Relaxed structures: CaZnGe2O6

In CaZnGe2O6, one Ge atom in 8 was replaced by Si, Ga or In. All runs used one cell of 40 atoms, in which the atoms and the lattice relaxed.

CaZnGe2O6 (C2/c), relaxed in r2SCAN:
{"group": "C2/c", "cell": {"a": 10.173, "b": 8.955, "c": 5.434, "beta": 105.24}, "sites": [["Ca", "4e", 0, 0.1956, 0.75], ["Ge", "8f", 0.2157, 0.0985, 0.2733], ["O", "8f", 0.1085, 0.4076, 0.6341], ["O", "8f", 0.1371, 0.263, 0.1561], ["O", "8f", 0.1414, 0.0297, 0.5157], ["Zn", "4e", 0, 0.4085, 0.25]]}

CaZnGe2O6 (C2/c), relaxed in PBEsol:
{"group": "C2/c", "cell": {"a": 10.18, "b": 8.92, "c": 5.431, "beta": 105.2}, "sites": [["Ca", "4e", 0, 0.1949, 0.75], ["Ge", "8f", 0.2163, 0.0992, 0.273], ["O", "8f", 0.1071, 0.4068, 0.6335], ["O", "8f", 0.1373, 0.2647, 0.1522], ["O", "8f", 0.1401, 0.031, 0.516], ["Zn", "4e", 0, 0.4079, 0.25]]}

CaZnGe2O6 (C2/c), relaxed in r2SCAN+D3(BJ):
{"group": "C2/c", "cell": {"a": 10.139, "b": 8.902, "c": 5.413, "beta": 105.05}, "sites": [["Ca", "4e", 0, 0.1945, 0.75], ["Ge", "8f", 0.2158, 0.099, 0.2726], ["O", "8f", 0.1083, 0.4071, 0.6341], ["O", "8f", 0.1377, 0.2643, 0.1547], ["O", "8f", 0.1409, 0.0303, 0.5159], ["Zn", "4e", 0, 0.409, 0.25]]}

Si substituting for Ge in CaZnGe2O6 (C2/c), 1 in 8, relaxed in r2SCAN:
40
Lattice="3.6394 -4.4781 5.2157 3.6407 4.4792 5.2157 -6.494 -4.4797 5.2304" pbc="T T T"
O 0.786 0.25 2.626
O 0.452 -2.344 3.433
Ge 1.103 -0.871 4.017
O -2.604 -2.352 4.384
O 2.469 2.119 4.42
O 2.753 -0.834 4.524
O 2.235 -4.205 5.121
O -0.006 -0.223 5.261
O -0.535 -3.649 5.928
Ge 1.132 -3.585 6.385
Zn -1.811 -5.29 6.531
Ca -1.842 -1.778 6.534
Zn 3.309 -0.84 6.523
Ca 3.297 2.723 6.525
Si -4.725 -3.631 6.647
Ge 0.37 0.889 6.644
O 1.749 -2.109 7.003
O -3.176 -3.655 7.102
O 2.024 0.826 7.131
O 1.537 -4.727 7.737
O -0.735 0.266 7.912
O -1.236 -5.28 8.533
O 3.834 -0.819 8.525
O -1.027 -2.331 8.675
Ge 0.428 -5.345 8.995
Ge 5.492 -0.89 9
Zn -2.528 -3.664 9.125
Ca 2.583 -2.72 9.13
Zn 2.568 0.823 9.129
Ca -2.465 -7.208 9.17
Ge -0.353 -0.869 9.269
O 1.305 -0.836 9.741
O 0.813 -4.205 10.352
O -1.383 -0.213 10.583
O -1.94 -3.674 11.15
O -1.686 -6.716 11.35
O 3.374 -2.108 11.27
Ge -0.284 -3.6 11.629
O 0.341 -2.133 12.258
O 0.103 -4.765 12.963

Si substituting for Ge in CaZnGe2O6 (C2/c), 1 in 8, relaxed in PBEsol:
40
Lattice="3.6415 -4.4649 5.2141 3.6437 4.4628 5.2108 -6.4977 -4.4674 5.2278" pbc="T T T"
O 0.776 0.26 2.627
O 0.461 -2.354 3.412
Ge 1.113 -0.876 4.015
O -2.616 -2.361 4.4
O 2.463 2.096 4.436
O 2.771 -0.838 4.525
O 2.251 -4.182 5.119
O -0.021 -0.236 5.257
O -0.549 -3.633 5.923
Ge 1.125 -3.569 6.383
Zn -1.812 -5.28 6.529
Ca -1.845 -1.772 6.53
Zn 3.313 -0.844 6.52
Ca 3.3 2.718 6.52
Si -4.724 -3.617 6.641
Ge 0.379 0.89 6.637
O 1.741 -2.088 7.018
O -3.169 -3.637 7.1
O 2.041 0.828 7.127
O 1.552 -4.724 7.733
O -0.748 0.274 7.905
O -1.251 -5.274 8.528
O 3.823 -0.826 8.52
O -1.017 -2.343 8.648
Ge 0.421 -5.336 8.991
Ge 5.488 -0.897 8.995
Zn -2.529 -3.65 9.118
Ca 2.586 -2.72 9.125
Zn 2.571 0.823 9.123
Ca -2.465 -7.193 9.167
Ge -0.344 -0.876 9.259
O 1.321 -0.843 9.736
O 0.829 -4.184 10.346
O -1.395 -0.228 10.575
O -1.953 -3.659 11.141
O 3.386 -2.089 11.244
O -1.681 -6.684 11.327
Ge -0.29 -3.585 11.624
O 0.335 -2.116 12.272
O 0.116 -4.767 12.955

Si substituting for Ge in CaZnGe2O6 (C2/c), 1 in 8, relaxed in r2SCAN+D3(BJ):
40
Lattice="3.6309 -4.4502 5.2001 3.6314 4.4481 5.1979 -6.4673 -4.4508 5.2074" pbc="T T T"
O 0.776 0.255 2.615
O 0.465 -2.346 3.413
Ge 1.106 -0.87 3.998
O -2.605 -2.353 4.372
O 2.449 2.087 4.414
O 2.75 -0.836 4.509
O 2.24 -4.176 5.111
O -0.011 -0.232 5.238
O -0.532 -3.621 5.911
Ge 1.13 -3.56 6.369
Zn -1.8 -5.252 6.507
Ca -1.827 -1.757 6.508
Zn 3.303 -0.833 6.502
Ca 3.291 2.712 6.501
Si -4.701 -3.604 6.618
Ge 0.375 0.885 6.613
O 1.735 -2.081 6.987
O -3.155 -3.626 7.071
O 2.026 0.823 7.101
O 1.546 -4.702 7.715
O -0.734 0.267 7.877
O -1.229 -5.253 8.505
O 3.824 -0.819 8.502
O -1.004 -2.333 8.634
Ge 0.43 -5.316 8.968
Ge 5.477 -0.892 8.975
Ca -2.45 -7.171 9.134
Zn -2.513 -3.645 9.089
Ca 2.582 -2.713 9.098
Zn 2.565 0.812 9.096
Ge -0.343 -0.868 9.23
O 1.311 -0.838 9.702
O 0.827 -4.176 10.319
O -1.38 -0.214 10.54
O -1.927 -3.647 11.11
O 3.384 -2.08 11.223
O -1.661 -6.663 11.3
Ge -0.276 -3.575 11.591
O 0.336 -2.107 12.219
O 0.119 -4.74 12.922

Ga substituting for Ge in CaZnGe2O6 (C2/c), 1 in 8, spin-polarized, relaxed in r2SCAN:
40
Lattice="3.6522 -4.466 5.2562 3.6791 4.471 5.2415 -6.5161 -4.4971 5.2453" pbc="T T T"
O 0.63 0.272 2.779
O 0.457 -2.375 3.439
Ge 1.065 -0.885 4.06
O -2.601 -2.375 4.429
O 2.505 2.12 4.42
O 2.73 -0.829 4.555
O 2.229 -4.205 5.144
O -0.013 -0.331 5.387
O -0.5 -3.65 5.934
Ge 1.147 -3.598 6.431
Zn 3.292 -0.786 6.539
Ca 3.353 2.77 6.546
Zn -1.813 -5.276 6.57
Ca -1.772 -1.775 6.579
Ga -4.704 -3.621 6.735
Ge 0.382 0.858 6.687
O 1.825 -2.144 7.051
O -2.972 -3.664 7.213
O 2.058 0.802 7.151
O 1.512 -4.762 7.771
O -0.708 0.262 7.967
O 3.867 -0.831 8.534
O -1.233 -5.344 8.593
O -0.886 -2.387 8.68
Ge 5.528 -0.883 9.038
Ge 0.428 -5.365 9.057
Ca -2.509 -7.241 9.198
Zn -2.481 -3.667 9.158
Ca 2.594 -2.747 9.187
Zn 2.604 0.816 9.182
Ge -0.335 -0.888 9.33
O 1.338 -0.825 9.797
O 0.827 -4.222 10.403
O -1.47 -0.281 10.535
O -1.935 -3.635 11.161
O -1.72 -6.515 11.325
O 3.409 -2.132 11.316
Ge -0.28 -3.601 11.666
O 0.355 -2.14 12.301
O 0.103 -4.762 13.009

Ga substituting for Ge in CaZnGe2O6 (C2/c), 1 in 8, spin-polarized, relaxed in PBEsol:
40
Lattice="3.6604 -4.4489 5.257 3.6856 4.4468 5.2375 -6.5121 -4.4779 5.2348" pbc="T T T"
O 0.624 0.283 2.768
O 0.474 -2.379 3.414
Ge 1.081 -0.881 4.046
O -2.601 -2.389 4.437
O 2.497 2.089 4.431
O 2.751 -0.825 4.549
O 2.248 -4.179 5.153
O -0.019 -0.338 5.376
O -0.513 -3.633 5.924
Ge 1.141 -3.575 6.436
Zn 3.317 -0.812 6.533
Ca 3.362 2.77 6.541
Zn -1.804 -5.265 6.561
Ca -1.771 -1.762 6.57
Ga -4.698 -3.575 6.712
Ge 0.399 0.852 6.68
O 1.807 -2.115 7.073
O 2.082 0.806 7.147
O -2.956 -3.658 7.213
O 1.534 -4.756 7.77
O -0.711 0.261 7.959
O 3.858 -0.832 8.543
O -1.233 -5.323 8.567
O -0.876 -2.402 8.649
Ge 5.528 -0.885 9.041
Ge 0.431 -5.356 9.056
Ca -2.486 -7.214 9.209
Zn -2.476 -3.654 9.153
Ca 2.608 -2.751 9.177
Zn 2.621 0.807 9.167
Ge -0.325 -0.901 9.322
O 1.357 -0.84 9.798
O 0.853 -4.201 10.396
O -1.471 -0.303 10.53
O -1.932 -3.607 11.136
O -1.681 -6.471 11.273
O 3.43 -2.114 11.296
Ge -0.271 -3.587 11.661
O 0.37 -2.126 12.314
O 0.13 -4.759 13.003

Ga substituting for Ge in CaZnGe2O6 (C2/c), 1 in 8, spin-polarized, relaxed in r2SCAN+D3(BJ):
40
Lattice="3.649 -4.438 5.2466 3.6751 4.4417 5.2313 -6.486 -4.4681 5.2194" pbc="T T T"
O 0.629 0.274 2.765
O 0.47 -2.372 3.423
Ge 1.073 -0.881 4.041
O -2.594 -2.375 4.417
O 2.494 2.093 4.419
O 2.731 -0.826 4.544
O 2.233 -4.174 5.139
O -0.007 -0.329 5.364
O -0.492 -3.623 5.915
Ge 1.149 -3.568 6.422
Zn -1.795 -5.24 6.547
Zn 3.297 -0.782 6.524
Ca 3.351 2.763 6.533
Ca -1.759 -1.753 6.556
Ga -4.675 -3.589 6.697
Ge 0.395 0.856 6.662
O 1.82 -2.116 7.042
O 2.066 0.802 7.133
O -2.949 -3.639 7.188
O 1.523 -4.735 7.755
O -0.696 0.261 7.938
O 3.865 -0.83 8.518
O -1.217 -5.314 8.562
O -0.862 -2.388 8.644
Ge 0.437 -5.337 9.037
Ge 5.52 -0.882 9.029
Zn -2.46 -3.648 9.129
Ca -2.484 -7.203 9.171
Ca 2.6 -2.741 9.164
Zn 2.612 0.804 9.158
Ge -0.317 -0.889 9.296
O 1.35 -0.826 9.771
O 0.845 -4.194 10.378
O -1.453 -0.286 10.498
O -1.912 -3.607 11.124
O -1.679 -6.459 11.274
O 3.424 -2.106 11.282
Ge -0.263 -3.577 11.639
O 0.367 -2.116 12.272
O 0.128 -4.737 12.977

Ga substituting for Ge in CaZnGe2O6 (C2/c), 1 in 8, spin-polarized, relaxed in HSE06:
40
Lattice="3.6946 -4.5253 5.2724 3.6899 4.5326 5.2818 -6.5134 -4.5208 5.2377" pbc="T T T"
O 0.665 0.286 2.822
O 0.434 -2.346 3.46
Ge 1.062 -0.88 4.106
O 2.535 2.196 4.439
O -2.593 -2.324 4.483
O 2.732 -0.849 4.579
O 2.273 -4.244 5.103
O 0.017 -0.324 5.454
O -0.434 -3.678 5.956
Ge 1.22 -3.654 6.42
Zn -1.761 -5.329 6.581
Ca -1.721 -1.812 6.603
Zn 3.231 -0.696 6.587
Ca 3.364 2.772 6.58
Ge 0.358 0.906 6.726
Ga -4.624 -3.78 6.77
O 1.937 -2.226 7.048
O -2.911 -3.706 7.212
O 2.023 0.884 7.207
O 1.552 -4.836 7.746
O -0.706 0.315 8.027
O -1.175 -5.411 8.645
O 3.915 -0.813 8.584
O -0.872 -2.344 8.706
Ge 0.495 -5.399 9.07
Ge 5.572 -0.888 9.063
Ca -2.506 -7.281 9.155
Zn -2.445 -3.664 9.175
Ca 2.64 -2.705 9.21
Zn 2.621 0.872 9.246
Ge -0.316 -0.858 9.36
O 1.353 -0.789 9.819
O 0.86 -4.203 10.376
O -1.436 -0.28 10.595
O -1.891 -3.681 11.193
O 3.411 -2.171 11.35
O -1.741 -6.699 11.409
Ge -0.229 -3.626 11.669
O 0.39 -2.172 12.329
O 0.123 -4.831 12.975

In substituting for Ge in CaZnGe2O6 (C2/c), 1 in 8, spin-polarized, relaxed in r2SCAN:
40
Lattice="3.7033 -4.4889 5.2919 3.7336 4.4795 5.2627 -6.5853 -4.524 5.2624" pbc="T T T"
O 0.498 0.24 2.889
O 0.454 -2.415 3.444
Ge 1.025 -0.928 4.115
O 2.536 2.119 4.323
O -2.586 -2.379 4.506
O 2.705 -0.831 4.558
O 2.258 -4.258 5.179
O -0.007 -0.416 5.495
O -0.45 -3.683 5.945
Ge 1.182 -3.643 6.476
Zn -1.76 -5.329 6.612
Ca -1.693 -1.789 6.627
Zn 3.272 -0.759 6.55
Ca 3.377 2.771 6.552
Ge 0.384 0.839 6.727
In -4.689 -3.571 6.844
O 1.896 -2.201 7.086
O 2.071 0.809 7.17
O -2.77 -3.713 7.296
O 1.506 -4.834 7.801
O -0.691 0.27 8.027
O 3.917 -0.85 8.561
O -1.2 -5.445 8.663
O -0.78 -2.416 8.707
Ge 0.463 -5.423 9.13
Ge 5.583 -0.878 9.066
Ca -2.579 -7.279 9.211
Zn -2.403 -3.682 9.223
Ca 2.589 -2.754 9.239
Zn 2.654 0.805 9.23
Ge -0.312 -0.898 9.381
O 1.365 -0.805 9.859
O 0.841 -4.238 10.445
O -1.52 -0.343 10.526
O -1.934 -3.605 11.186
O -1.818 -6.424 11.265
O 3.453 -2.193 11.352
Ge -0.275 -3.607 11.699
O 0.387 -2.152 12.329
O 0.082 -4.778 13.041

In substituting for Ge in CaZnGe2O6 (C2/c), 1 in 8, spin-polarized, relaxed in PBEsol:
40
Lattice="3.707 -4.4726 5.2947 3.7342 4.4505 5.2569 -6.5759 -4.504 5.257" pbc="T T T"
O 0.495 0.242 2.871
O 0.478 -2.425 3.422
Ge 1.045 -0.927 4.098
O 2.531 2.088 4.343
O -2.59 -2.394 4.514
O 2.73 -0.821 4.551
O 2.272 -4.227 5.194
O -0.01 -0.428 5.48
O -0.47 -3.668 5.939
Ge 1.169 -3.621 6.487
Zn 3.295 -0.792 6.55
Zn -1.754 -5.318 6.605
Ca -1.694 -1.773 6.617
Ca 3.381 2.767 6.552
Ge 0.403 0.826 6.72
In -4.69 -3.519 6.817
O 1.864 -2.171 7.117
O 2.096 0.802 7.169
O -2.767 -3.699 7.306
O 1.524 -4.829 7.805
O -0.694 0.258 8.017
O -1.203 -5.413 8.627
O 3.906 -0.861 8.575
O -0.777 -2.439 8.68
Ge 0.459 -5.415 9.132
Ge 5.58 -0.884 9.074
Ca -2.55 -7.246 9.227
Zn -2.405 -3.676 9.223
Ca 2.603 -2.764 9.234
Zn 2.665 0.792 9.214
Ge -0.306 -0.918 9.376
O 1.378 -0.827 9.864
O 0.865 -4.223 10.445
O -1.526 -0.366 10.52
O -1.771 -6.376 11.218
O -1.933 -3.577 11.165
O 3.471 -2.184 11.334
Ge -0.269 -3.599 11.7
O 0.398 -2.142 12.345
O 0.109 -4.777 13.042

In substituting for Ge in CaZnGe2O6 (C2/c), 1 in 8, spin-polarized, relaxed in r2SCAN+D3(BJ):
40
Lattice="3.702 -4.4574 5.2854 3.73 4.447 5.257 -6.5493 -4.4898 5.2344" pbc="T T T"
O 0.505 0.238 2.866
O 0.476 -2.412 3.43
Ge 1.04 -0.922 4.093
O 2.529 2.092 4.342
O -2.581 -2.377 4.498
O 2.714 -0.82 4.546
O 2.263 -4.217 5.177
O 0.003 -0.406 5.466
O -0.44 -3.651 5.927
Ge 1.185 -3.606 6.471
Zn 3.284 -0.751 6.54
Ca 3.377 2.765 6.548
Zn -1.736 -5.287 6.591
Ca -1.678 -1.761 6.606
Ge 0.403 0.838 6.702
In -4.654 -3.532 6.792
O 1.89 -2.164 7.082
O 2.082 0.81 7.159
O -2.746 -3.68 7.277
O 1.52 -4.799 7.791
O -0.675 0.265 7.996
O 3.922 -0.857 8.549
O -1.181 -5.407 8.63
O -0.751 -2.42 8.674
Ge 0.474 -5.389 9.115
Ge 5.579 -0.877 9.069
Ca -2.548 -7.237 9.183
Zn -2.388 -3.666 9.201
Ca 2.601 -2.749 9.221
Zn 2.664 0.793 9.211
Ge -0.289 -0.903 9.347
O 1.38 -0.806 9.838
O 0.864 -4.208 10.427
O -1.501 -0.348 10.485
O -1.768 -6.359 11.208
O -1.906 -3.572 11.157
O 3.475 -2.162 11.323
Ge -0.254 -3.58 11.678
O 0.405 -2.125 12.306
O 0.116 -4.752 13.014
